Relaxed structures: GeSiN2O

Biaxial strain was applied to GeSiN2O in the (001) plane. Positive strain is tensile. Indices refer to the conventional cell of the ordered crystal (Cm). The atoms and the rest of the lattice relaxed, so that the only stress is the imposed one.

GeSiN2O (Cm), -0.75% biaxial strain in the (001) plane, relaxed in PBE (VASP):
{"group": "Cm", "cell": {"a": 5.628, "b": 9.099, "c": 5.044, "beta": 90.51}, "sites": [["Ge", "4b", 0.1495, 0.1779, 0.8824], ["N", "4b", 0.1119, 0.2254, 0.2362], ["N", "4b", 0.3606, 0.3004, 0.716], ["O", "2a", 0.269, 0, 0.8294], ["O", "2a", 0.3016, 0.5, 0.3021], ["Si", "4b", 0.3427, 0.3265, 0.3777]]}

GeSiN2O (Cm), -1.5% biaxial strain in the (001) plane, relaxed in PBE (VASP):
{"group": "Cm", "cell": {"a": 5.586, "b": 9.03, "c": 5.052, "beta": 90.5}, "sites": [["Ge", "4b", 0.1509, 0.1774, 0.8828], ["N", "4b", 0.1131, 0.2224, 0.2369], ["N", "4b", 0.3601, 0.3026, 0.7164], ["O", "2a", 0.2761, 0, 0.8272], ["O", "2a", 0.2927, 0.5, 0.2999], ["Si", "4b", 0.3416, 0.3267, 0.3783]]}

GeSiN2O (Cm), -2.25% biaxial strain in the (001) plane, relaxed in PBE (VASP):
{"group": "Cm", "cell": {"a": 5.543, "b": 8.962, "c": 5.06, "beta": 90.51}, "sites": [["Ge", "4b", 0.1522, 0.177, 0.8831], ["N", "4b", 0.1143, 0.2194, 0.2376], ["N", "4b", 0.3595, 0.3049, 0.7168], ["O", "2a", 0.2831, 0, 0.826], ["O", "2a", 0.284, 0.5, 0.2974], ["Si", "4b", 0.3404, 0.327, 0.3788]]}

GeSiN2O (Cm), -2.25% biaxial strain in the (001) plane, other dimensions held, relaxed in PBE (VASP):
{"group": "Cm", "cell": {"a": 5.543, "b": 8.962, "c": 5.034, "beta": 90.49}, "sites": [["Ge", "4b", 0.1527, 0.1766, 0.8829], ["N", "4b", 0.1147, 0.2187, 0.2386], ["N", "4b", 0.3592, 0.3057, 0.718], ["O", "2a", 0.2826, 0.5, 0.2955], ["O", "2a", 0.2842, 0, 0.8236], ["Si", "4b", 0.34, 0.3274, 0.3788]]}
